Relaxed structures: YCo3

One point defect at a time was put into YCo3: Co vacancy (site 1 of 3); N interstitial. The perfect cell has 36 atoms. Its lattice was held, and the atoms relaxed.

YCo3 (C2/m), spin-polarized, relaxed in PBEsol:
{"group": "C2/m", "cell": {"a": 8.475, "b": 4.893, "c": 8.491, "beta": 109.43}, "sites": [["Co", "2d", 0, 0.5, 0.5], ["Co", "4i", 0.0815, 0.5, 0.2432], ["Co", "4i", 0.1654, 0.5, 0.9973], ["Co", "8j", 0.1692, 0.2493, 0.757], ["Y", "2a", 0, 0, 0], ["Y", "4i", 0.1398, 0, 0.4195]]}

YCo3 (C2/m), spin-polarized, relaxed in r2SCAN (doubtful):
{"group": "C2/m", "cell": {"a": 8.788, "b": 5.073, "c": 8.432, "beta": 110.33}, "sites": [["Co", "2d", 0, 0.5, 0.5], ["Co", "4i", 0.0777, 0.5, 0.2431], ["Co", "4i", 0.1707, 0.5, 0.0128], ["Co", "8j", 0.1661, 0.2564, 0.757], ["Y", "2a", 0, 0, 0], ["Y", "4i", 0.1421, 0, 0.4256]]}

A neutral Co vacancy (site 1 of 3) in YCo3 (C2/m), 36-atom cell, spin-polarized, relaxed in PBEsol:
{"group": "C2/m", "cell": {"a": 8.475, "b": 14.678, "c": 8.491, "beta": 109.43}, "sites": [["Co", "4h", 0, 0.1667, 0.5], ["Co", "4i", 0.077, 0.5, 0.24], ["Co", "4i", 0.1649, 0.5, 0.0064], ["Co", "8j", 0.083, 0.167, 0.2451], ["Co", "8j", 0.1633, 0.1672, 0.9943], ["Co", "8j", 0.1677, 0.0831, 0.7533], ["Co", "8j", 0.1694, 0.2508, 0.7553], ["Co", "8j", 0.1726, 0.4163, 0.7671], ["Y", "2a", 0, 0, 0], ["Y", "4g", 0, 0.333, 0], ["Y", "4i", 0.1425, 0, 0.4178], ["Y", "8j", 0.138, 0.3345, 0.4185]]}

A neutral Co vacancy (site 1 of 3) in YCo3 (C2/m), 36-atom cell, spin-polarized, relaxed in r2SCAN (doubtful):
{"group": "C2/m", "cell": {"a": 8.788, "b": 15.22, "c": 8.432, "beta": 110.33}, "sites": [["Co", "4h", 0, 0.1678, 0.5], ["Co", "4i", 0.0568, 0.5, 0.2353], ["Co", "4i", 0.1776, 0.5, 0.0259], ["Co", "8j", 0.0784, 0.1678, 0.2445], ["Co", "8j", 0.1629, 0.1717, 0.0087], ["Co", "8j", 0.1667, 0.2469, 0.7548], ["Co", "8j", 0.1674, 0.0852, 0.7531], ["Co", "8j", 0.1726, 0.4183, 0.7698], ["Y", "2a", 0, 0, 0], ["Y", "4g", 0, 0.3373, 0], ["Y", "4i", 0.1428, 0, 0.4223], ["Y", "8j", 0.1392, 0.3355, 0.4242]]}

A neutral N interstitial in YCo3 (C2/m), 36-atom cell, spin-polarized, relaxed in PBEsol:
37
Lattice="-7.3392 -4.2373 0 0 -8.4746 0 2.4464 1.4124 8.007" pbc="T T T"
Y -4.935 -8.553 0.02
Co -7.325 -7.2 0.025
Co 0.001 -5.727 0.005
Y -2.4 -4.312 0.017
Co -2.578 -7.161 0.05
Co -4.841 -5.683 0.055
Co -4.769 -2.934 0.053
Co -2.509 -1.463 0.055
Y -0.006 -0.169 0.197
Co -1.239 -6.413 1.946
Co -6.108 -10.651 1.971
Co -2.446 -8.536 1.997
Co -6.109 -6.422 1.981
Co -3.68 -6.401 1.997
Co -4.891 -4.289 2.01
Co -0.003 -4.312 1.978
Co -3.674 -2.165 2.014
Co -1.214 -2.185 1.969
Y -4.902 -8.52 3.392
Y -2.456 -4.251 3.394
Y 0.022 -0.002 3.439
Co -4.891 -5.669 4.043
Co -0.025 -5.668 4.002
Co -2.421 -1.431 4.014
Y -2.448 -7.042 4.635
Y -0.001 -2.809 4.637
Y -4.886 -2.82 4.813
Co -3.474 -9.127 6.01
Co -4.892 -7.025 6.047
Co 1.028 -4.896 6.004
Co -0.072 -7.106 6.097
Co -3.675 -4.965 6.122
Co -1.269 -4.964 6.083
Co -2.374 -2.868 6.091
Co -1.179 -0.727 6.086
Co 1.231 -0.728 6.128
N -4.893 -9.833 6.727

A neutral N interstitial in YCo3 (C2/m), 36-atom cell, spin-polarized, relaxed in r2SCAN (doubtful):
37
Lattice="-7.6102 -4.3938 0 0 -8.7875 0 2.5367 1.4646 7.9069" pbc="T T T"
Y -2.488 -4.462 0.001
Co -2.693 -7.454 0.101
Co -4.93 -3.059 0.117
Co 0.003 -3.042 0.13
Y 0.005 -0.106 0.217
Co -1.326 -6.654 1.928
Co -0.014 -4.572 1.936
Co -6.289 -11.048 1.963
Co -2.529 -8.829 1.976
Co -6.331 -6.666 1.96
Co -3.909 -6.603 1.957
Co -5.069 -4.434 1.997
Co -1.258 -2.272 1.96
Co -3.719 -2.214 1.98
Y -5.079 -8.857 3.367
Y -2.561 -4.417 3.392
Y 0.032 -0.012 3.469
Co -0.045 -5.916 3.924
Co -2.474 -1.493 3.94
Co -5.087 -5.884 3.978
Y -2.573 -7.327 4.529
Y 0.017 -2.969 4.53
Y -5.046 -2.914 4.752
Co -3.58 -9.44 5.983
Co -5.082 -7.261 5.975
Co -0.087 -7.329 6.006
Co -3.838 -5.161 6.047
Co -1.295 -5.156 5.986
Co 1.047 -5.081 5.973
Co -2.437 -2.927 6.001
Co -1.25 -0.757 5.998
Co 1.299 -0.773 6.056
N -5.063 -10.259 6.57
Co -0.024 -8.782 7.898
Y -2.596 -7.394 7.905
Co 2.531 -4.5 7.892
Co -2.512 -4.372 7.881
